Crystal record: Cs3RhF6 (C2/m)

The starting structure is a calculated one from the Open Quantum Materials Database.

How was it computed?
We optimised the atoms and lattice with plane-wave r2SCAN in VASP, keeping the symmetry. We then ran the hybrid HSE06 (VASP) on the result. For comparison we relaxed it with PBEsol (GPAW) and the machine-learned potential SevenNet-0.

Computing times, on virtual CPUs of a shared Intel Xeon server
Method | k-points | One run
r2SCAN (VASP) | 5×5×5 | not given
r2SCAN (GPAW) | 5×5×5 | 7.3 min on 6 CPUs
PBEsol (GPAW) | 5×5×5 | 3.6 min on 4 CPUs
mBJ (VASP) | 5×5×5 | not given
B3PW91 (VASP) | 3×3×3 | not given
HSE06 (VASP) | 3×3×3 | not given
SevenNet-0 | n/a | under 1 s on 1 CPU
One run is the wall time to compute the 10-atom cell from scratch, at fixed geometry with those k-points, plus any analysis of its bands, orbitals and charges, which differs between methods.

Where are the atoms?
{"space_group": "C2/m (No. 12)", "abc_angstrom": [11.406, 6.524, 6.898], "angles": [90, 123.88, 90], "sites": [["F", "4i", 0.2979, 0, 0.2312], ["F", "8j", 0.0405, 0.2846, 0.34], ["Rh", "2d", 0, 0.5, 0.5], ["Cs", "2a", 0, 0, 0], ["Cs", "4i", 0.2409, 0, 0.736]]}

Rh has 6 F at 1.99 to 2.00 Å.

What is known of its stability?
At 0 K, SevenNet-0 finds it unstable against strain.

What does the calculation predict?
Method | Band gap (eV) | Formation energy (eV/atom) | Volume per atom (Å³)
r2SCAN | 2.74 | −2.623 | 21.31
HSE06 | 4.67 | n/a | n/a
PBEsol | 2.03 | −2.335 | 20.92
SevenNet-0 | n/a | −2.341 | 22.26

In r2SCAN the gap is nearly direct; the valence edge is mainly Rh d; the conduction edge is mainly Rh d and F p. The Bethe-Salpeter method HSE06+BSE in the program VASP has no result, as its attraction between an electron and a hole came out nearly as large as the gap, or larger.